Monoclinic V4Co3AgO12 from first principles

The starting structure is that of AgCu3V4O12 (Im-3), with Cu replaced by Co.

VASP relaxed the atoms and the lattice in PBE+U, with PBE PAW potentials (O, V_pv, Co, Ag), a 520 eV cutoff, Gaussian smearing of 0.05 eV, U = 3.25 eV on V d, U = 3.32 eV on Co d and 4×4×4 k-points along the computed cell's own vectors. r2SCAN was run once at that geometry, with no U, from the same starting spins. The spins are collinear and spin–orbit coupling is left out, so no moment has an orbital part. An atom's moment is the part within a sphere round it, so the atoms' moments needn't add up to the cell's. In a test, such moments on V to Ni lay typically 0.2 to 0.4 μB from measured ordered moments. In a test, a search of spin orders like the one below ended with antiparallel spins for three in four known antiferromagnets, and with parallel ones for seven in eight ferromagnets.

Computing times, on virtual CPUs of a shared server
Method | k-points | Work | Runs | Total CPU time
PBE+U (VASP) | 4×4×4 | 1 cell of 20 atoms, relaxed | 33 | 35 h
r2SCAN (VASP) | 4×4×4 | 1 cell of 20 atoms, fixed geometry | 1 | 73 min
A total includes any relaxation, mostly from another method's geometry, and further runs for band edges, spin states, other properties or references, whose cells and meshes can differ.

The PBE+U formation energy is against the pure elements, each relaxed by the same method but with no U on V or Co. It includes the fitted corrections of Wang et al. (2021) that the Materials Project uses: −0.687 eV for each O, −1.700 eV for each V and −1.638 eV for each Co. In a test on known compounds, such values lay typically 0.05 eV per atom from measured enthalpies, and over 0.18 in one case of ten. It doesn't show whether the crystal is stable against other compounds.

The crystal is monoclinic, C2/m (No. 12), with a = 10.347 Å, b = 7.574 Å, c = 7.325 Å, β = 134.2°. These and the sites are of the conventional cell, and the computed one has 20 atoms.

Element | Site | Position | Spin moment in PBE+U (μB) | Spin moment in r2SCAN (μB)
O | 4i | 0.3221, 0, 0.5108 | −0.06 | −0.04
O | 4i | 0.3160, 0, 0.1393 | −0.02 | 0.00
O | 8j | 0.0080, 0.1846, 0.3124 | 0.00 | 0.00
O | 8j | 0.1877, 0.3073, 0.1800 | 0.02 | 0.02
V | 4f | 1/4, 1/4, 1/2 | 1.03 | 0.98
V | 4e | 1/4, 1/4, 0 | −1.03 | −1.00
Co | 2d | 0, 1/2, 1/2 | 2.05 | 1.96
Co | 2c | 0, 0, 1/2 | 2.63 | 2.51
Co | 2b | 0, 1/2, 0 | −2.66 | −2.53
Ag | 2a | 0, 0, 0 | 0.00 | 0.00

Property | Method and value
Net spin moment of the 20-atom cell | PBE+U gives 2.00 μB, r2SCAN gives 2.00 μB
Formation energy | PBE+U gives −1.873 eV/atom
Volume | PBE+U gives 10.28 Å³ per atom

In PBE+U the state given has antiparallel spins that don't cancel, and a gap at the computed k-points. Its spins started with sizes of 3 μB on V and 4 μB on Co. The crystal was first relaxed from a start with parallel spins, and two other patterns of signs were then tried at that geometry. The lower lay 18 meV per atom of Co or V below the first state, so it was relaxed in its turn and is the one given. The first had parallel spins, with a net moment of 12.00 μB for this cell. An order that wasn't tried may lie lower. The relaxation kept the symmetry of the atoms and their starting spins. Any distortions of under 0.02 Å were then averaged out. The crystal started in the space group Im-3 and ended in C2/m. That change may belong to this one state at 0 K, and need not be seen in a sample.